Relaxed structures: Cu2InAl3

In Cu2InAl3, every Cu atom was replaced by Ni, Zn, Ag or Au. Each began in the structure of Cu2InAl3, and the atoms and the lattice relaxed within its symmetry.

Ag2InAl3 (Fmm2), unstable to distortion according to a learned potential, relaxed in PBEsol (VASP):
{"group": "Fmm2", "cell": {"a": 5.366, "b": 9.179, "c": 8.931}, "sites": [["Ag", "8b", 0.25, 0.25, 0.2386], ["Al", "4a", 0, 0, 0.6734], ["Al", "8c", 0, 0.1497, 0.9935], ["In", "4a", 0, 0, 0.3624]]}

Zn2InAl3 (Fmm2), held on the lattice of Cu2InAl3, relaxed in PBEsol (VASP):
{"group": "Fmm2", "cell": {"a": 4.958, "b": 8.761, "c": 8.662}, "sites": [["Al", "4a", 0, 0, 0.6669], ["Al", "8c", 0, 0.1528, 0.9964], ["In", "4a", 0, 0, 0.3579], ["Zn", "8b", 0.25, 0.25, 0.2413]]}
